Relaxed structures from a DFT study of interstitial Mo in BaTiO3 (P4mm)

They can include metastable forms and reference structures, such as a clean host or a free molecule. Learned potentials proposed many of the starting structures, and made any amorphous part.

A periodic cell (Ba12MoO36Ti12, charge +6), relaxed in r2SCAN:
61
Lattice="-3.972 -7.944 -4.1134 3.972 -7.944 4.1134 -7.944 3.972 4.1134" pbc="T T T"
Mo -3.642 -7.559 -2.387
O -3.868 -9.502 -2.123
O -5.558 -7.829 -2.071
Ti -6.113 -5.829 -2.104
O -1.989 -11.884 -2.047
Ti -1.737 -5.727 -1.753
O -2.085 -7.905 -1.542
O -3.949 -6.023 -1.521
Ba -3.943 -11.894 -0.049
O -5.906 -9.881 0.004
Ba -7.916 -7.908 -0.047
Ba -7.996 -3.935 -0.019
Ba -3.977 -3.903 0.049
O -2.01 -9.981 0.148
O -6.016 -5.973 0.143
O -1.849 -5.816 0.092
O -1.972 -1.978 0.063
O -5.919 -1.945 0.097
O -1.848 -13.926 0.213
O -9.907 -5.841 0.184
Ba -4.026 -7.969 0.48
Ti -6.023 -9.959 1.795
Ti -2.007 -2.028 1.908
Ti -5.883 -1.896 1.914
Ti -2.008 -9.985 1.972
O 0.011 -9.967 2.044
Ti -9.787 -6.081 2
Ti -5.968 -5.842 1.974
O -7.928 -1.958 2.038
O -1.921 -7.879 2.087
Ti -1.924 -5.988 2.064
O -7.949 -5.913 2.136
O -3.913 -5.905 2.087
O 0.06 -5.908 2.089
O -5.944 -3.95 2.075
O -1.856 -3.85 2.082
O -3.894 -1.886 2.066
O -5.916 0.023 2.057
O -3.957 1.961 2.054
O -1.937 -11.92 2.161
O -3.97 -9.991 2.166
O -5.989 -8.079 2.186
Ba -3.968 -3.96 3.947
Ba -7.942 -8.036 4.044
Ba 0.063 -7.932 4.024
Ba -3.967 -7.95 4.054
O -5.996 -6 4.106
O -1.919 -5.95 4.084
Ba -7.914 -3.975 4.118
O -5.974 -1.923 4.122
Ba -7.843 0.135 4.105
O -6.527 -10.478 4.687
Ti -6.107 -5.996 5.903
Ti -1.989 -5.974 5.921
Ti -5.992 -1.982 5.916
O -3.928 -6.062 5.988
O -6.04 -3.986 5.998
O -5.978 -7.954 6.124
O -1.972 -4.012 6.108
O -3.989 -2.02 6.091
Ba -4.156 -4.197 7.475

A periodic cell (Ba12MoO36Ti12, charge +5, atomic moments summing to 0.9 μB), relaxed in r2SCAN:
61
Lattice="-3.972 -7.944 -4.1134 3.972 -7.944 4.1134 -7.944 3.972 4.1134" pbc="T T T"
O -5.973 -7.908 -2.057
Ti -5.818 -6.057 -2.135
O -3.98 -5.926 -1.979
O -2.014 -8.046 -1.943
Ba -3.968 -8.037 -0.062
Ba -7.914 -7.903 -0.063
Ba -0.07 -11.864 -0.024
O -2.027 -5.982 0.008
O -9.868 -5.89 -0.016
Ba -3.956 -3.969 -0.014
O -2.013 -1.903 -0.012
O -5.851 -1.861 0.084
O -1.97 -13.793 0.163
O -5.857 -9.934 0.186
O -5.972 -6.016 0.158
Ba -7.96 -3.953 0.478
O -2.537 -10.458 0.611
Mo -3.695 -11.589 1.776
Ti -9.965 -5.958 1.768
Ti -2.116 -5.972 1.808
Ti -2.017 -1.954 1.784
O 0.058 -6.068 1.864
O -2.095 -3.95 1.875
O -0.02 -1.97 1.931
O -3.903 -13.549 2.021
O 0.003 -9.879 2.026
Ti -6.101 -9.798 1.99
O -2.006 -7.939 2.015
Ti -5.969 -6.002 1.971
Ti -5.872 -1.988 2.036
Ti -9.937 -1.871 1.971
O 1.987 -11.872 2.074
O -5.638 -11.825 2.063
O -3.958 -5.988 2.053
O -5.888 -3.901 2.091
O -7.914 -1.916 2.093
O -3.935 -1.915 2.068
O -5.85 0.118 2.065
O -5.931 -7.936 2.158
O -7.955 -5.992 2.152
Ti -1.777 -9.714 2.31
O -2.037 -11.931 2.513
O -4.007 -9.949 2.539
Ba -0.129 -4.112 3.289
Ba -7.937 0.023 3.935
Ba -7.911 -11.868 4.046
Ba -7.936 -3.96 4.045
Ba -3.908 -3.948 4.017
Ba -3.984 -7.882 4.149
Ba 0.081 -7.797 4.076
O -5.888 -1.968 4.072
O -5.929 -5.914 4.195
O -1.959 -5.924 4.154
O -6.038 -9.924 4.267
Ti -5.958 -2.006 5.906
Ti -2.007 -5.984 5.997
Ti -5.897 -5.874 6.013
O -5.922 -0.011 6.064
O -3.907 -5.863 6.162
O -5.908 -3.941 6.15
O -3.96 -1.996 6.164

A periodic cell (Ba26MoO78Ti26, charge +5, atomic moments summing to 0.9 μB), relaxed in r2SCAN:
131
Lattice="11.9159 3.972 0 0 11.9159 -4.1134 3.972 0 12.3402" pbc="T T T"
Ba 0.071 11.886 -4.041
Ti 2.011 9.895 -2.172
Ti 5.937 9.962 -2.196
Ti 9.88 9.99 -2.174
Ti 9.937 13.846 -2.127
O 0.019 5.925 -2.025
O 2.013 7.906 -2.039
O 5.991 7.923 -2.004
O 3.997 9.893 -2.044
O 7.961 9.908 -2.027
O 1.997 11.899 -2.032
O 5.95 11.878 -2.028
O 9.938 11.879 -2.003
O 7.937 13.852 -1.956
O 11.922 13.865 -2.021
Ba 3.975 11.887 -0.064
Ba 7.887 11.877 -0.051
Ba 11.927 11.881 -0.052
Ba 3.986 3.982 0.007
Ba 3.977 7.942 -0.034
O 2.036 9.89 0.03
O 9.885 13.838 0.017
O 1.992 1.994 0.089
O 5.97 2.01 0.131
O 2.02 5.973 0.113
O 10.011 6.059 0.116
Ba 7.902 8.005 0.075
Ba 11.998 8.021 0.06
O 5.939 9.93 0.128
O 9.929 9.908 0.104
O 5.889 5.953 0.172
Ba 7.888 3.955 0.517
Ti 2.023 9.865 1.843
Ti 9.81 13.785 1.825
Ti 2.002 1.987 1.929
Ti 9.92 9.918 1.938
O 11.927 13.778 1.908
Ti 5.901 1.983 1.984
Ti 1.997 5.961 1.95
Ti 5.894 6.041 2.007
Ti 5.931 9.976 1.965
O 3.966 1.96 2.086
O 2.006 3.985 2.08
O 9.948 4 2.119
O 7.955 6.004 2.132
Ti 9.952 5.998 2.082
O 11.92 5.977 2.112
O 2.023 7.959 2.106
O 5.93 7.955 2.129
O 9.941 7.975 2.124
O 3.953 9.938 2.102
O 7.932 9.943 2.111
O 11.925 9.962 2.096
O 5.915 11.923 2.127
O 9.895 11.916 2.071
O 7.921 13.87 2.062
O 5.905 3.94 2.176
O 3.959 5.976 2.152
Ba 11.911 3.93 3.961
Ba 11.932 11.923 4.036
O 2.014 2.01 4.107
Ba 3.976 3.997 4.079
Ba 7.884 3.969 4.114
O 9.915 6.02 4.126
Ba 3.967 7.962 4.087
Ba 7.906 7.99 4.074
Ba 11.928 7.985 4.056
Ba 3.924 11.918 4.089
Ba 7.927 11.904 4.058
O 5.897 1.958 4.242
O 5.939 5.985 4.23
O 5.928 9.962 4.242
O 9.945 9.965 4.232
O 9.935 13.914 4.208
O 13.893 9.928 4.258
O 13.861 14.007 4.33
Ti 13.893 5.94 5.88
O 9.802 3.996 6.009
Ti 9.859 5.999 5.961
Ti 9.888 13.841 6.036
O 2.001 0.022 6.09
Ti 5.898 1.983 6.066
Ti 5.917 5.984 6.063
O 11.923 5.992 6.089
Ti 9.966 9.893 6.054
Ti 13.887 9.86 6.083
Ti 6.015 9.954 6.076
Ti 14.026 13.755 6.149
O 5.953 3.977 6.211
O 3.96 5.973 6.226
O 7.958 6.005 6.188
O 5.949 7.971 6.217
O 9.928 7.958 6.18
O 11.915 9.924 6.232
O 7.957 9.973 6.205
O 13.858 11.929 6.228
O 5.982 11.955 6.229
O 10.014 11.998 6.207
O 11.969 14.23 6.214
O 3.911 1.997 6.27
O 13.896 7.911 6.254
O 3.959 9.971 6.255
Ba 11.758 3.827 7.429
Ba 7.941 3.988 8.135
Ba 3.997 3.995 8.178
Ba 4 7.929 8.217
Ba 11.916 7.9 8.189
Ba 7.927 7.956 8.157
Ba 7.953 11.916 8.198
Ba 11.893 11.921 8.225
O 5.969 1.999 8.35
O 5.961 5.936 8.321
O 5.976 9.919 8.325
O 9.941 9.911 8.312
O 13.901 9.925 8.334
O 10.007 5.941 8.372
O 13.877 13.826 8.376
O 13.363 5.4 8.87
Mo 12.219 4.258 10.042
Ti 6.019 2.001 10.177
Ti 5.887 5.942 10.164
Ti 9.787 6.076 10.201
O 3.973 1.987 10.301
O 8.011 2.068 10.317
O 5.966 3.956 10.338
O 10.267 4.044 10.293
O 7.976 5.895 10.31
O 13.905 7.93 10.291
Ti 14.111 6.166 10.575
O 13.858 3.939 10.81
O 11.881 5.917 10.771

A periodic cell (Ba12MoO36Ti12, charge +5, atomic moments summing to 0.9 μB), relaxed in r2SCAN:
61
Lattice="-3.972 -7.944 -4.1134 3.972 -7.944 4.1134 -7.944 3.972 4.1134" pbc="T T T"
Ti -6.089 -5.997 -2.286
O -3.921 -6.05 -2.215
O -1.992 -11.896 -2.029
O -3.969 -9.909 -2.046
O -1.962 -7.918 -2.032
Ba -4.178 -4.019 -0.825
Ba -7.896 -3.98 -0.097
Ba -3.926 -11.9 0.022
O -2.022 -9.852 0.006
Ba -3.898 -7.77 -0.021
Ba -0.068 -3.985 -0.022
O -5.899 -9.793 0.112
O -5.919 -5.965 0.07
O -9.925 -5.937 0.091
O -5.938 -1.986 0.119
O -2.326 -5.386 0.596
O -2.383 -2.591 0.602
Mo -3.568 -3.955 1.735
Ti -9.94 -1.996 1.727
Ti -2.053 -9.881 1.805
O -2.131 -11.926 1.871
O -0.047 -9.895 1.94
Ti -6.012 -5.991 1.907
Ti -9.909 -5.872 1.92
Ti -6.048 -1.924 1.947
Ti -5.894 -9.873 1.982
O -2.002 -7.919 2.029
O -5.586 -3.975 1.973
O -1.998 -0.031 2.03
O -5.908 -11.944 2.079
O -7.935 -9.886 2.13
O -3.961 -9.874 2.061
O -5.893 -7.89 2.099
O -0.01 -5.971 2.138
O -7.897 -5.878 2.056
O -7.937 -2.051 2.086
O -3.96 1.911 2.087
O 1.956 -8.092 2.219
O -5.916 -0.072 2.151
Ti -1.82 -6.098 2.276
O -3.976 -5.768 2.329
Ti -1.82 -1.83 2.269
O -3.973 -2.168 2.381
O -2.057 -3.978 2.755
Ba -7.966 -7.919 3.943
O -5.903 -9.959 4.055
Ba 0.036 -8.109 4.122
Ba -3.96 -7.934 4.099
O 1.93 -6.016 4.141
O -5.981 -5.897 4.144
Ba -7.926 -3.934 4.077
Ba -4.014 0.001 4.113
O -1.956 -6.095 4.26
O -6.017 -2.031 4.299
Ba -4.043 -3.931 4.576
Ti -6.014 -5.97 5.918
O -5.942 -8.001 6.072
Ti -2.006 -5.968 6.129
Ti -5.952 -1.877 6.116
O -3.973 -6.03 6.249
Ba -3.977 -3.983 8.172

A periodic cell (Ba12MoO36Ti12, charge +6), relaxed in HSE06:
61
Lattice="-3.972 -7.944 -4.1134 3.972 -7.944 4.1134 -7.944 3.972 4.1134" pbc="T T T"
Ti -6.092 -5.999 -2.337
O -3.879 -6.018 -2.206
O -3.961 -9.914 -2.062
O -7.88 -6.015 -2.062
Ba -4.256 -4.025 -0.775
Ba -7.905 -3.968 -0.146
Ba -3.909 -11.891 0.023
O -2.008 -9.841 -0.009
Ba -3.884 -7.753 -0.032
O -5.86 -9.744 0.09
O -5.905 -5.969 0.079
O -9.896 -5.915 0.085
O -5.924 -1.967 0.122
O -2.349 -2.673 0.636
O -2.307 -5.278 0.655
Ti -9.952 -1.958 1.689
O -2.076 -11.913 1.837
Ti -2.069 -9.893 1.752
Mo -3.449 -3.956 1.754
O -0.033 -9.95 1.939
Ti -5.918 -9.899 1.947
Ti -6.012 -6.009 1.883
Ti -9.889 -5.808 1.88
O -5.428 -3.963 1.907
Ti -6.045 -1.913 1.904
O -5.905 -11.909 2.023
O -3.927 -9.868 2.033
O -1.963 -7.908 1.983
O -7.868 -5.852 2.035
O -1.968 -0.024 1.985
O -7.88 -9.87 2.102
O -9.912 -7.929 2.066
O -5.868 -7.858 2.083
O 0 -5.944 2.128
O -9.893 -3.946 2.058
O -7.891 -2.064 2.07
O -5.87 -0.076 2.137
O 1.978 -8.2 2.262
Ti -1.79 -6.143 2.299
O -3.897 -5.729 2.331
Ti -1.779 -1.78 2.279
O -3.891 -2.204 2.367
O -2.122 -3.971 2.891
Ba -7.952 -7.908 3.918
O -5.887 -9.938 4.043
Ba 0.061 -8.127 4.094
Ba -3.964 -7.935 4.066
O 1.954 -6.011 4.117
O -5.976 -5.893 4.145
Ba -7.908 -3.932 4.064
Ba -7.981 -0.001 4.052
Ba -4.002 0.017 4.085
O -1.915 -6.134 4.234
O -5.996 -2.04 4.33
Ba -4.126 -3.938 4.62
Ti -6.071 -6.002 5.897
O -5.939 -8.016 6.094
Ti -2.026 -5.992 6.087
Ti -5.962 -1.797 6.105
O -3.875 -6.049 6.215
Ba -3.957 -3.967 8.146

A periodic cell (Ba12MoO36Ti12, charge +5, net moment 1 μB), relaxed in HSE06:
61
Lattice="-3.972 -7.944 -4.1134 3.972 -7.944 4.1134 -7.944 3.972 4.1134" pbc="T T T"
Mo -3.965 -7.525 -2.364
O -3.968 -9.522 -2.152
O -2.025 -3.972 -2.042
Ti -1.826 -5.791 -1.852
Ti -6.124 -5.811 -1.823
O -5.75 -7.929 -1.707
O -2.176 -7.947 -1.724
O -3.952 -6.029 -1.328
Ba -3.938 -11.882 -0.028
Ba -7.928 -7.928 -0.025
Ba -8.084 -3.896 0.028
O -5.89 -9.966 0.053
O -9.903 -5.929 0.137
O -6.131 -5.918 0.144
O -1.824 -5.882 0.146
Ba -3.949 -3.9 0.075
O -5.927 -1.974 0.112
O -1.974 -1.924 0.119
O -2.037 -9.989 0.241
Ba -3.958 -7.964 0.495
O -1.366 -14.294 0.653
Ti -5.964 -9.948 1.796
Ti -9.852 -6.035 1.918
Ti -2.002 -2.031 1.925
Ti -5.895 -1.877 1.891
Ti -1.984 -9.976 2.002
Ti -1.781 -5.995 2.001
Ti -5.966 -5.808 1.996
O -7.984 -1.948 2.021
O -5.899 -0.004 2.02
O 0.007 -9.966 2.071
O -1.915 -7.895 2.13
O -8.038 -5.927 2.14
O -4.079 -5.922 2.092
O 0.065 -5.942 2.146
O -5.996 -3.975 2.099
O 1.916 -3.966 2.073
O -1.864 -3.875 2.085
O -3.93 -1.937 2.082
O -1.97 -11.935 2.165
O -4.01 -9.993 2.196
O -6.027 -8.122 2.15
Ba -3.95 -3.993 3.913
Ba -7.988 -8.076 4.034
Ba -3.986 -7.939 4.033
Ba 0.119 -7.937 4.047
Ba -7.896 0.13 4.046
O -6.057 -6.027 4.123
O -1.912 -5.965 4.072
Ba -7.992 -4.016 4.06
O -6.023 -1.931 4.066
O -6.563 -10.329 4.739
Ti -5.947 -1.998 5.8
O -3.9 -6.1 5.945
Ti -6.12 -6.001 5.89
Ti -1.98 -5.999 5.857
O -6.04 -3.98 5.988
O -4.058 -2.029 6.037
O 0.047 -5.985 6.103
O -1.94 -4.054 6.07
Ba -4.013 -4.19 7.387

A periodic cell (Ba12MoO36Ti12, charge +4, net moment 2 μB), relaxed in HSE06:
61
Lattice="-3.972 -7.944 -4.1134 3.972 -7.944 4.1134 -7.944 3.972 4.1134" pbc="T T T"
Mo -3.669 -7.611 -2.377
Ti -6.07 -5.854 -2.169
O -1.992 -11.888 -2.055
O -3.885 -9.616 -2.062
O -5.663 -7.846 -2.015
Ti -1.79 -5.769 -1.834
O -1.97 -8.037 -1.646
O -4.074 -5.925 -1.63
Ba -7.903 -7.896 -0.083
O -5.899 -9.866 0.022
Ba -8.013 -3.924 -0.035
Ba -3.985 -3.932 0.029
O -1.943 -1.938 0.042
O -1.893 -5.858 0.08
O -5.926 -1.948 0.11
O -1.897 -13.887 0.169
O -1.991 -10.015 0.205
O -9.881 -5.877 0.17
O -6.043 -5.95 0.217
Ba -3.99 -7.915 0.428
Ti -5.994 -9.921 1.771
Ti -9.797 -6.045 1.948
Ti -1.978 -1.992 1.851
Ti -5.885 -1.879 1.889
Ti -2.016 -10.018 1.961
Ti -1.922 -5.983 1.992
Ti -6.001 -5.828 1.977
O -7.948 -1.933 2.038
O -3.898 -1.893 2.042
O -5.895 0.019 2.024
O -3.942 1.96 2.05
O 0.029 -9.967 2.064
O -1.921 -7.853 2.077
O -3.891 -5.893 2.091
O 0.054 -5.894 2.051
O -5.947 -3.944 2.095
O -1.867 -3.823 2.053
O -1.985 -11.91 2.169
O -3.97 -9.95 2.153
O -5.955 -8.068 2.171
O -7.937 -5.953 2.153
Ba -3.956 -3.945 3.915
Ba -7.923 -8.046 4.038
Ba -3.952 -7.914 4.047
Ba 0.066 -7.919 3.989
Ba 0.026 -3.93 4.014
O -1.889 -5.939 4.077
Ba -7.928 -3.976 4.104
O -5.976 -1.9 4.116
Ba -7.859 0.135 4.057
O -5.992 -6.002 4.15
O -6.452 -10.419 4.708
Ti -6.103 -5.984 5.917
Ti -1.958 -5.965 5.874
Ti -6.004 -1.941 5.88
O -3.868 -6.055 5.987
O -6.045 -3.965 5.996
O -3.977 -1.979 6.046
O -1.933 -3.997 6.062
O -5.948 -7.947 6.151
Ba -4.08 -4.105 7.379

A periodic cell (Ba12MoO36Ti12, charge +3, net moment 3 μB), relaxed in HSE06:
61
Lattice="-3.972 -7.944 -4.1134 3.972 -7.944 4.1134 -7.944 3.972 4.1134" pbc="T T T"
Ba -3.95 -7.894 -3.472
Ti -5.971 -5.862 -2.124
O -1.968 -11.932 -1.98
O -7.969 -5.95 -1.993
O -1.962 -3.941 -1.987
O -3.945 -9.947 -1.943
O -5.987 -7.971 -1.946
O -1.921 -7.929 -1.925
O -3.99 -5.905 -1.921
Ba -3.988 -3.977 -0.087
Ba -3.96 -7.916 -0.001
Ba -7.99 -3.958 -0.035
O -5.974 -9.939 0.143
O -1.966 -9.95 0.146
O -6.02 -5.969 0.107
O -1.928 -5.949 0.087
O -1.949 -1.951 0.136
O -5.985 -1.944 0.084
O -1.991 -13.891 0.202
O -9.925 -5.952 0.207
Ti -1.996 -9.906 1.921
Ti -5.85 -9.808 1.908
Ti -6.052 -5.965 1.876
Ti -1.988 -5.99 1.864
Ti -5.994 -1.971 1.853
Ti -2.004 -1.971 1.918
Ti -9.902 -5.977 1.984
O -3.944 -6 2
O -6.011 -3.965 2.003
O -1.952 -3.984 2.038
Ti -9.832 -1.962 1.995
O -3.989 -1.967 2.018
O -5.974 -11.907 2.138
O -2.017 -11.897 2.135
O -3.98 -9.91 2.087
O 0.016 -9.938 2.098
O -5.966 -7.951 2.088
O -1.956 -7.948 2.069
O 2.015 -7.94 2.128
O -7.924 -5.992 2.124
O 0.024 -5.96 2.09
O -7.921 -1.938 2.103
O -5.956 0.015 2.078
O -7.929 -9.957 2.157
Ba -3.995 -3.993 3.505
Ba -3.969 -7.896 4.044
Ba -3.981 -0.036 4.049
Ba -7.952 -7.993 4.081
Ba 0.051 -7.945 4.055
Ba -7.911 -3.973 4.055
Ba -0.03 -3.955 4.058
Ba -7.943 0.068 4.079
O -5.957 -5.966 4.24
O -1.961 -5.964 4.228
O -5.955 -1.969 4.249
O -5.946 -9.914 4.32
Ti -6.083 -6.074 6.021
Ti -1.862 -6.079 6.002
Ti -6.086 -1.866 6.02
O -3.951 -5.934 6.224
Mo -3.967 -3.977 6.211

A periodic cell (Ba12MoO36Ti12, charge +2, net moment 4 μB), relaxed in HSE06:
61
Lattice="-3.972 -7.944 -4.1134 3.972 -7.944 4.1134 -7.944 3.972 4.1134" pbc="T T T"
Ti -6.033 -5.872 -2.194
O -1.966 -11.896 -2.034
O -3.951 -9.971 -1.997
O -6.001 -7.93 -1.981
Mo -3.964 -7.938 -2.045
O -1.93 -7.928 -1.97
O -7.927 -5.932 -2.019
O -3.965 -5.904 -1.954
O -1.978 -3.963 -2.027
Ba -7.9 -7.932 -0.052
Ba -3.956 -11.846 -0.025
Ba -0.046 -7.915 -0.028
Ba -3.973 -4.005 -0.017
Ba -7.966 -3.949 -0.049
O -1.975 -13.881 0.142
O -5.908 -9.877 0.135
O -9.914 -5.944 0.121
O -5.936 -1.997 0.143
O -1.977 -1.977 0.133
O -1.983 -9.913 0.208
O -5.956 -5.944 0.202
O -1.975 -5.935 0.204
Ba -3.938 -7.885 0.631
Ti -5.959 -9.908 1.917
Ti -9.857 -6.018 1.899
Ti -5.964 -1.964 1.928
Ti -2.06 -2.038 1.92
Ti -9.865 -1.906 1.917
O -5.927 -11.91 2.036
Ti -1.943 -9.948 1.989
Ti -6.001 -5.877 1.988
Ti -1.913 -5.897 1.998
O -1.987 -11.916 2.138
O 0.017 -9.96 2.122
O -7.958 -5.958 2.121
O 0.027 -5.898 2.103
O -5.988 -3.949 2.139
O -1.978 -3.942 2.133
O -3.958 -2.002 2.104
O -7.943 -1.937 2.086
O -5.921 0.017 2.071
O -3.962 -9.928 2.173
O -5.971 -7.953 2.17
O -1.927 -7.929 2.19
O -3.972 -5.907 2.196
Ba -7.958 -7.974 4.046
Ba -3.983 -3.96 4.022
Ba -7.947 0.058 4.039
Ba -3.955 -7.921 4.118
Ba 0.041 -7.939 4.055
O -6.018 -5.965 4.214
O -1.921 -5.943 4.203
O -5.987 -1.93 4.193
O -5.981 -9.936 4.258
Ti -6.025 -5.976 5.988
Ti -1.952 -5.982 5.982
Ti -5.996 -1.937 5.969
O -3.953 -5.988 6.108
O -6.01 -3.958 6.114
O -3.979 -1.958 6.129
Ba -3.997 -3.981 7.61

A periodic cell (Ba12MoO36Ti12, charge +1, net moment 3 μB), relaxed in HSE06:
61
Lattice="-3.972 -7.944 -4.1134 3.972 -7.944 4.1134 -7.944 3.972 4.1134" pbc="T T T"
Ti -5.967 -5.924 -2.177
O -1.96 -11.915 -2.027
Mo -3.973 -7.95 -2.048
O -7.948 -5.922 -2.012
O -3.968 -5.873 -1.964
O -1.977 -3.947 -2.021
Ba -7.957 -3.948 -0.055
Ba -3.945 -11.873 -0.014
Ba -0.026 -7.913 -0.01
Ba -3.963 -3.977 0.004
O -1.959 -13.896 0.15
O -5.898 -9.866 0.121
O -9.938 -5.925 0.117
O -5.936 -1.996 0.141
O -1.963 -1.96 0.136
O -1.991 -9.908 0.195
O -5.947 -5.954 0.189
O -1.982 -5.941 0.196
Ba -3.929 -7.879 0.63
Ti -5.958 -9.91 1.913
Ti -9.926 -5.96 1.905
Ti -9.906 -1.957 1.923
Ti -5.953 -1.965 1.936
Ti -2 -1.978 1.936
O -5.925 -11.899 2.023
Ti -1.931 -9.967 1.994
Ti -6.036 -5.882 1.992
Ti -1.929 -5.87 2.009
O -1.993 -11.9 2.137
O 0.016 -9.959 2.12
O -7.939 -5.963 2.113
O 0.03 -5.903 2.105
O -9.841 -3.957 2.133
O -5.989 -3.957 2.129
O -1.985 -3.962 2.132
O 0.013 -2.078 2.105
O -3.982 -2.003 2.111
O -7.933 -1.938 2.091
O -5.924 0.027 2.075
O -2.078 0.02 2.12
O -3.973 -9.932 2.174
O -5.972 -7.957 2.17
O -1.925 -7.938 2.195
O -3.959 -5.908 2.202
Ba -7.954 -7.963 4.041
Ba 0.035 -7.945 4.043
Ba -3.982 -3.956 4.015
Ba -7.952 0.045 4.025
Ba -3.959 -7.932 4.137
Ba -3.961 0.021 4.078
O -6.014 -5.966 4.203
O -1.915 -5.943 4.203
O -5.988 -1.929 4.189
O -5.997 -9.952 4.257
Ti -6.006 -5.998 5.983
Ti -1.918 -5.984 5.989
Ti -6.004 -1.916 5.97
O -3.965 -5.986 6.106
O -6.009 -3.956 6.116
O -3.968 -1.952 6.12
Ba -3.994 -3.98 7.597

A periodic cell (Ba12MoO36Ti12, net moment 2 μB), relaxed in HSE06:
61
Lattice="-3.972 -7.944 -4.1134 3.972 -7.944 4.1134 -7.944 3.972 4.1134" pbc="T T T"
Ti -5.938 -5.977 -2.19
Mo -3.985 -7.944 -2.058
O -1.914 -7.873 -1.959
O -1.976 -3.957 -2.028
O -3.9 -5.881 -1.94
Ba -7.954 -3.969 -0.061
Ba -3.948 -11.895 -0.016
Ba -0.031 -7.92 -0.008
Ba -3.965 -4.008 -0.004
O -1.956 -13.92 0.091
O -5.921 -9.894 0.135
O -9.951 -5.936 0.06
O -5.938 -2.01 0.143
O -1.992 -2.002 0.143
O -1.986 -9.919 0.176
O -5.945 -5.969 0.166
O -1.964 -5.936 0.209
Ba -3.922 -7.901 0.629
Ti -5.959 -9.937 1.924
Ti -9.946 -5.945 1.897
Ti -5.955 -1.996 1.947
Ti -2.033 -2.026 1.944
Ti -9.883 -1.948 1.913
O -5.925 -11.899 2.031
Ti -1.928 -10.008 1.988
O 1.927 -7.969 2.004
Ti -6.055 -5.916 1.985
Ti -1.941 -5.908 2.024
O -1.977 -11.869 2.121
O 0.012 -9.964 2.113
O -7.909 -5.954 2.09
O 0.019 -5.929 2.119
O -5.984 -3.963 2.122
O 1.984 -4.02 2.073
O -0.06 -2.065 2.149
O -3.993 -2.031 2.124
O -7.932 -1.944 2.094
O -2.083 -0.068 2.141
O -5.939 -0.002 2.081
O -4.016 1.98 2.094
O -3.976 -9.943 2.171
O -5.973 -7.957 2.16
O -1.926 -7.928 2.197
O -3.943 -5.922 2.197
O -1.993 -3.976 2.154
Ba -7.958 -7.981 4.031
Ba 0.034 -7.963 4.04
Ba -3.993 -3.989 4.031
Ba -7.948 0.037 4.037
Ba -3.945 -7.933 4.13
Ba -3.971 -0.004 4.086
O -5.979 -9.947 4.241
O -6.025 -5.982 4.182
O -1.927 -5.957 4.221
O -5.993 -1.958 4.195
Ti -5.995 -6.003 5.97
Ti -1.888 -6.011 6.03
Ti -6.008 -1.914 6.002
O -4.017 -6.006 6.105
O -3.964 -1.969 6.128
Ba -3.998 -4.009 7.593

A periodic cell (Ba12MoO36Ti12, charge +6), relaxed in DD-RSH-CAM:
61
Lattice="-3.972 -7.944 -4.1134 3.972 -7.944 4.1134 -7.944 3.972 4.1134" pbc="T T T"
Ti -6.096 -6.002 -2.357
O -3.87 -6.019 -2.219
O -3.967 -9.893 -2.055
O -1.982 -11.882 -2.047
Ba -4.246 -4.04 -0.768
Ba -7.909 -3.974 -0.153
Ba -3.913 -11.879 0.026
O -2.007 -9.835 -0.008
Ba -3.878 -7.743 -0.03
O -5.853 -9.733 0.091
O -5.902 -5.965 0.095
O -9.899 -5.915 0.095
O -5.914 -1.97 0.13
O -2.299 -5.258 0.698
O -2.35 -2.69 0.676
Ti -2.066 -9.891 1.743
Ti -9.95 -1.967 1.671
O -2.073 -11.921 1.83
Mo -3.444 -3.952 1.78
O -0.039 -9.968 1.925
Ti -6.014 -6.011 1.89
Ti -9.893 -5.8 1.883
O -5.414 -3.96 1.917
Ti -6.04 -1.912 1.897
O -5.905 -11.906 2.005
Ti -5.919 -9.894 1.953
O -3.923 -9.872 2.023
O -1.952 -7.91 1.987
O -7.871 -5.849 2.034
O -9.89 -3.936 2.045
O -1.966 -0.018 1.984
O -3.901 1.933 2.038
O -7.885 -9.863 2.097
O -5.869 -7.858 2.083
O -0.002 -5.942 2.142
O -7.884 -2.06 2.056
O -5.865 -0.078 2.133
O 1.974 -8.264 2.274
Ti -1.789 -6.146 2.315
O -3.894 -5.728 2.331
Ti -1.782 -1.77 2.299
O -3.89 -2.2 2.374
O -2.146 -3.971 2.922
Ba -7.96 -7.917 3.912
O -5.883 -9.936 4.029
Ba -7.99 0.008 4.04
Ba 0.066 -8.136 4.091
Ba -3.96 -7.943 4.06
O 1.953 -6.014 4.102
O -5.987 -5.9 4.123
Ba -7.912 -3.923 4.052
Ba -4.002 0.026 4.091
O -1.904 -6.144 4.233
O -6.011 -2.03 4.355
Ba -4.151 -3.928 4.636
Ti -6.085 -6.032 5.869
O -5.938 -8.023 6.082
Ti -2.024 -5.998 6.08
Ti -5.974 -1.765 6.116
O -3.855 -6.06 6.188
Ba -3.945 -3.973 8.128
